Relaxed structures: TiGaAl

One point defect at a time was put into TiGaAl: Al vacancy; Ti-on-Al antisite; Ti-on-Ga antisite. The perfect cell has 24 atoms. Its lattice was held, and the atoms relaxed.

TiGaAl (I41/amd), relaxed in r2SCAN+D3(BJ):
{"group": "I4_1/amd", "origin": 2, "cell": {"a": 3.912, "c": 23.964}, "sites": [["Al", "8e", 0, 0.25, 0.2875], ["Ga", "8e", 0, 0.25, 0.1252], ["Ti", "8e", 0, 0.25, 0.7983]]}

A neutral Al vacancy in TiGaAl (I41/amd), 24-atom cell, relaxed in r2SCAN:
23
Lattice="-3.9371 3.9371 0 -3.9371 -3.9371 0 -1.9685 -1.9685 12.0572" pbc="T T T"
Ti -3.937 -3.937 1.849
Ti -3.937 0 1.847
Al -5.906 -1.969 2.056
Al -1.969 -1.969 2.104
Al -5.904 -0.006 3.91
Al -1.97 0.006 3.91
Ti -3.936 -1.97 4.176
Ti -3.938 1.97 4.176
Ga -5.906 -1.969 6.031
Ga -1.969 -1.969 6.034
Ga -3.937 -3.937 6.059
Ga -3.937 0 6.063
Ti -7.874 -1.971 7.912
Ti -3.937 -1.966 7.912
Al -5.863 -3.937 8.189
Al -5.949 0 8.189
Al -3.937 0 9.963
Ti -5.906 -1.969 10.187
Ti -1.969 -1.969 10.189
Ga -5.907 -3.937 12.028
Ga -3.937 -2.027 12.019
Ga -7.874 -1.91 12.019
Ga -5.904 0 12.028

A neutral Al vacancy in TiGaAl (I41/amd), 24-atom cell, relaxed in PBEsol:
23
Lattice="-3.9189 3.9189 0 -3.9189 -3.9189 0 -1.9595 -1.9595 12.01" pbc="T T T"
Ti -3.919 -3.919 1.837
Ti -3.919 0 1.834
Al -5.878 -1.959 2.044
Al -1.959 -1.959 2.094
Al -5.876 -0.006 3.898
Al -1.961 0.006 3.898
Ti -3.918 -1.961 4.162
Ti -3.92 1.961 4.162
Ga -3.919 -3.919 6.041
Ga -5.878 -1.959 6.008
Ga -1.959 -1.959 6.01
Ga -3.919 0 6.043
Ti -7.838 -1.971 7.885
Ti -3.919 -1.948 7.885
Al -5.823 -3.919 8.165
Al -5.933 0 8.165
Al -3.919 0 9.933
Ti -5.878 -1.959 10.146
Ti -1.959 -1.959 10.147
Ga -5.876 -3.919 11.97
Ga -3.919 -2.021 11.967
Ga -7.838 -1.898 11.967
Ga -5.88 0 11.97

A neutral Al vacancy in TiGaAl (I41/amd), 24-atom cell, relaxed in r2SCAN+D3(BJ):
23
Lattice="-3.9119 3.9119 0 -3.9119 -3.9119 0 -1.9559 -1.9559 11.982" pbc="T T T"
Ti -3.912 -3.912 1.84
Ti -3.912 0 1.838
Al -5.868 -1.956 2.039
Al -1.956 -1.956 2.087
Al -5.866 -0.005 3.89
Al -1.958 0.005 3.89
Ti -3.911 -1.957 4.147
Ti -3.913 1.957 4.147
Ga -3.912 -3.912 6.02
Ga -5.868 -1.956 5.995
Ga -1.956 -1.956 5.998
Ga -3.912 0 6.026
Ti -7.824 -1.957 7.868
Ti -3.912 -1.955 7.868
Al -5.826 -3.912 8.135
Al -5.91 0 8.135
Al -3.912 0 9.907
Ti -5.868 -1.956 10.12
Ti -1.956 -1.956 10.122
Ga -3.912 -2.015 11.942
Ga -7.824 -1.897 11.942
Ga -5.866 -3.912 11.951
Ga -5.869 0 11.951

A neutral Ti-on-Al antisite in TiGaAl (I41/amd), 24-atom cell, relaxed in r2SCAN:
24
Lattice="-3.9371 3.9371 0 -3.9371 -3.9371 0 -1.9685 -1.9685 12.0572" pbc="T T T"
Ga -5.904 0.014 0.007
Ga -1.97 -0.014 0.007
Ti -3.937 -3.937 1.872
Ti -3.937 0 1.883
Al -5.906 -1.969 2.083
Al -1.969 -1.969 2.106
Al -5.908 -0.001 3.915
Al -1.966 0.001 3.915
Ti -3.933 -1.965 4.169
Ti -3.941 1.965 4.169
Ga -3.937 -3.937 5.991
Ga -5.906 -1.969 6.014
Ga -1.969 -1.969 6.027
Ga -3.937 0 6.055
Ti -3.939 -1.995 7.868
Ti -7.872 -1.942 7.868
Al -5.895 -3.94 8.141
Al -5.916 0.003 8.141
Al -3.937 0 9.919
Ti -3.937 -3.937 10.035
Ti -5.906 -1.969 10.194
Ti -1.969 -1.969 10.199
Ga -5.93 -3.935 12.054
Ga -5.881 -0.002 12.054

A neutral Ti-on-Al antisite in TiGaAl (I41/amd), 24-atom cell, relaxed in PBEsol:
24
Lattice="-3.9189 3.9189 0 -3.9189 -3.9189 0 -1.9595 -1.9595 12.01" pbc="T T T"
Ga -5.877 0.018 0.005
Ga -1.961 -0.018 0.005
Ti -3.919 -3.919 1.863
Ti -3.919 0 1.875
Al -5.878 -1.959 2.07
Al -1.959 -1.959 2.094
Al -5.881 -0.001 3.904
Al -1.957 0.001 3.904
Ti -3.915 -1.955 4.153
Ti -3.923 1.955 4.153
Ga -3.919 -3.919 5.97
Ga -5.878 -1.959 5.992
Ga -1.959 -1.959 6.003
Ga -3.919 0 6.035
Ti -3.921 -1.991 7.841
Ti -7.836 -1.928 7.841
Al -5.868 -3.922 8.108
Al -5.889 0.003 8.108
Al -3.919 0 9.886
Ti -3.919 -3.919 9.991
Ti -5.878 -1.959 10.153
Ti -1.959 -1.959 10.158
Ga -5.9 -3.917 12.003
Ga -5.857 -0.002 12.003

A neutral Ti-on-Al antisite in TiGaAl (I41/amd), 24-atom cell, relaxed in r2SCAN+D3(BJ):
24
Lattice="-3.9119 3.9119 0 -3.9119 -3.9119 0 -1.9559 -1.9559 11.982" pbc="T T T"
Ga -5.866 0.012 0.008
Ga -1.957 -0.012 0.008
Ti -3.912 -3.912 1.864
Ti -3.912 0 1.874
Al -5.868 -1.956 2.066
Al -1.956 -1.956 2.088
Al -5.87 -0.001 3.895
Al -1.954 0.001 3.895
Ti -3.908 -1.952 4.139
Ti -3.916 1.952 4.139
Ga -3.912 -3.912 5.955
Ga -5.868 -1.956 5.977
Ga -1.956 -1.956 5.988
Ga -3.912 0 6.016
Ti -3.914 -1.982 7.822
Ti -7.822 -1.93 7.822
Al -5.859 -3.915 8.084
Al -5.877 0.003 8.084
Al -3.912 0 9.862
Ti -3.912 -3.912 9.973
Ti -5.868 -1.956 10.128
Ti -1.956 -1.956 10.133
Ga -5.893 -3.91 11.981
Ga -5.843 -0.002 11.981

A neutral Ti-on-Ga antisite in TiGaAl (I41/amd), 24-atom cell, relaxed in r2SCAN:
24
Lattice="-3.9371 3.9371 0 -3.9371 -3.9371 0 -1.9685 -1.9685 12.0572" pbc="T T T"
Ti -3.937 -3.937 1.827
Ti -3.937 0 1.83
Al -5.906 -1.969 2.114
Al -1.969 -1.969 2.127
Al -5.907 -0.061 3.955
Al -1.967 0.061 3.955
Ti -3.914 -1.967 4.139
Ti -3.96 1.967 4.139
Ga -3.937 -3.937 6.049
Ga -1.969 -1.969 6.025
Ti -5.906 -1.969 6.054
Ga -3.937 0 6.051
Ti -7.935 -1.967 7.945
Ti -3.876 -1.97 7.945
Al -5.907 -3.897 8.099
Al -5.905 -0.04 8.099
Al -3.937 -3.937 9.955
Al -3.937 0 9.953
Ti -5.906 -1.969 10.186
Ti -1.969 -1.969 10.18
Ga -5.91 -3.936 12.033
Ga -5.902 -0.001 12.033
Ga -7.874 -1.967 12.053
Ga -3.937 -1.97 12.053

A neutral Ti-on-Ga antisite in TiGaAl (I41/amd), 24-atom cell, relaxed in PBEsol:
24
Lattice="-3.9189 3.9189 0 -3.9189 -3.9189 0 -1.9595 -1.9595 12.01" pbc="T T T"
Ti -3.919 -3.919 1.822
Ti -3.919 0 1.824
Al -5.878 -1.959 2.102
Al -1.959 -1.959 2.117
Al -5.879 -0.06 3.946
Al -1.958 0.06 3.946
Ti -3.9 -1.959 4.127
Ti -3.938 1.959 4.127
Ga -3.919 -3.919 6.028
Ti -5.878 -1.959 6.032
Ga -1.959 -1.959 5.998
Ga -3.919 0 6.029
Ti -7.9 -1.958 7.911
Ti -3.857 -1.961 7.911
Al -5.879 -3.88 8.062
Al -5.878 -0.039 8.062
Al -3.919 -3.919 9.917
Al -3.919 0 9.916
Ti -5.878 -1.959 10.143
Ti -1.959 -1.959 10.138
Ga -5.882 -3.917 11.984
Ga -7.838 -1.958 12.008
Ga -3.919 -1.961 12.008
Ga -5.875 -0.001 11.984

A neutral Ti-on-Ga antisite in TiGaAl (I41/amd), 24-atom cell, relaxed in r2SCAN+D3(BJ):
24
Lattice="-3.9119 3.9119 0 -3.9119 -3.9119 0 -1.9559 -1.9559 11.982" pbc="T T T"
Ti -3.912 -3.912 1.819
Ti -3.912 0 1.822
Al -5.868 -1.956 2.098
Al -1.956 -1.956 2.108
Al -5.869 -0.059 3.932
Al -1.955 0.059 3.932
Ti -3.89 -1.955 4.111
Ti -3.934 1.955 4.111
Ga -3.912 -3.912 6.011
Ti -5.868 -1.956 6.017
Ga -1.956 -1.956 5.987
Ga -3.912 0 6.013
Ti -7.883 -1.955 7.897
Ti -3.852 -1.957 7.897
Al -5.869 -3.874 8.047
Al -5.867 -0.038 8.047
Al -3.912 -3.912 9.898
Al -3.912 0 9.896
Ti -5.868 -1.956 10.119
Ti -1.956 -1.956 10.115
Ga -5.873 -3.91 11.959
Ga -7.824 -1.954 11.978
Ga -3.912 -1.957 11.978
Ga -5.863 -0.001 11.959
